Relaxed structures: SrTiO3

Biaxial strain was applied to SrTiO3 in the (001) plane. Positive strain is tensile. The atoms and the rest of the lattice relaxed, so that the only stress is the imposed one.

SrTiO3 (Pm-3m), -1.6% biaxial strain in the (001) plane, relaxed in LDA (VASP):
{"group": "P4/mmm", "cell": {"a": 3.8, "c": 3.899}, "sites": [["O", "1c", 0.5, 0.5, 0], ["O", "2e", 0, 0.5, 0.5], ["Sr", "1a", 0, 0, 0], ["Ti", "1d", 0.5, 0.5, 0.5]]}

SrTiO3 (Pm-3m), -0.8% biaxial strain in the (001) plane, relaxed in LDA (VASP):
{"group": "P4/mmm", "cell": {"a": 3.831, "c": 3.88}, "sites": [["O", "1c", 0.5, 0.5, 0], ["O", "2e", 0, 0.5, 0.5], ["Sr", "1a", 0, 0, 0], ["Ti", "1d", 0.5, 0.5, 0.5]]}

SrTiO3 (Pm-3m), +0.8% biaxial strain in the (001) plane, relaxed in LDA (VASP):
{"group": "P4/mmm", "cell": {"a": 3.893, "c": 3.844}, "sites": [["O", "1c", 0.5, 0.5, 0], ["O", "2e", 0, 0.5, 0.5], ["Sr", "1a", 0, 0, 0], ["Ti", "1d", 0.5, 0.5, 0.5]]}

SrTiO3 (Pm-3m), +1.6% biaxial strain in the (001) plane, relaxed in LDA (VASP):
{"group": "P4/mmm", "cell": {"a": 3.923, "c": 3.828}, "sites": [["O", "1c", 0.5, 0.5, 0], ["O", "2e", 0, 0.5, 0.5], ["Sr", "1a", 0, 0, 0], ["Ti", "1d", 0.5, 0.5, 0.5]]}

SrTiO3 (Pm-3m), +1.6% biaxial strain in the (001) plane, other dimensions held, relaxed in LDA (VASP):
{"group": "P4/mmm", "cell": {"a": 3.923, "c": 3.862}, "sites": [["O", "1c", 0.5, 0.5, 0], ["O", "2e", 0, 0.5, 0.5], ["Sr", "1a", 0, 0, 0], ["Ti", "1d", 0.5, 0.5, 0.5]]}
